Computed properties of Mg2HgZnTeS3 (Cm)

Mg2HgZnTeS3 was derived from Mg2HgZnS4 (I-42m) by replacing 25% of the S by Te in an ordered pattern.

Structure relaxed by r2SCAN in our DFT code. Also run on that structure: the hybrid HSE06 (VASP). Relaxed separately: PBEsol (our DFT code).

Computing times, on virtual CPUs of a shared AMD EPYC server
Method | k-points | One run
r2SCAN (our DFT code) | 6×6×6 | 2.3 min on 1 CPU
PBEsol (our DFT code) | 6×6×6 | 72 s on 1 CPU
r2SCAN+rVV10 (VASP) | 6×6×6 | not given
M06-2X (VASP) | 3×3×3 | not given
HSE06 (VASP) | 3×3×3 | not given
One run is the wall time to compute the 8-atom cell from scratch, at fixed geometry with those k-points, plus any analysis of its bands, orbitals and charges, which differs between methods.

Spin-orbit coupling is left out of the properties listed below, though the crystal holds Hg and Te. The formation energy's elemental references include the S8 molecule.

The crystal is monoclinic (Cm). Its primitive cell in extended XYZ format, in Å:
8
Lattice="-2.9806 2.9806 5.7632 2.9169 -2.9169 5.6985 2.9736 2.9099 -5.7309" pbc="T T T"
Mg 3.083 0.118 2.74
Mg -0.125 2.807 2.773
Te 1.328 -1.328 4.279
S 1.556 1.571 1.461
S -1.392 1.392 4.334
S 1.339 1.418 7.192
Zn -0.143 0.143 5.883
Hg -2.903 2.903 5.754

Property | r2SCAN | HSE06 | PBEsol
Band gap (eV) | 1.75 | 2.26 | 1.29
Formation energy (eV/atom) | −0.999 | n/a | −0.831
Volume per atom (Å³) | 24.85 | n/a | 24.43
Mean static permittivity | 10.4 | n/a | n/a
Bulk modulus (GPa) | n/a | n/a | 55

In r2SCAN the gap is direct; the valence edge is mainly S p and Te p. M06-2X typically makes a semiconductor's gap 2.3 eV too wide. The hybrid M06-2X in the program VASP disagrees on the band gap, giving 4.53 eV. VdW-DF2 in the program VASP disagrees on the volume per atom, giving 27.01 Å³.

At 0 K, r2SCAN finds no imaginary vibration at the zone centre. Its r2SCAN energy of mixing from Mg2HgZnS4 and Mg2HgZnTe4 in the I-42m structure is +28 meV/atom.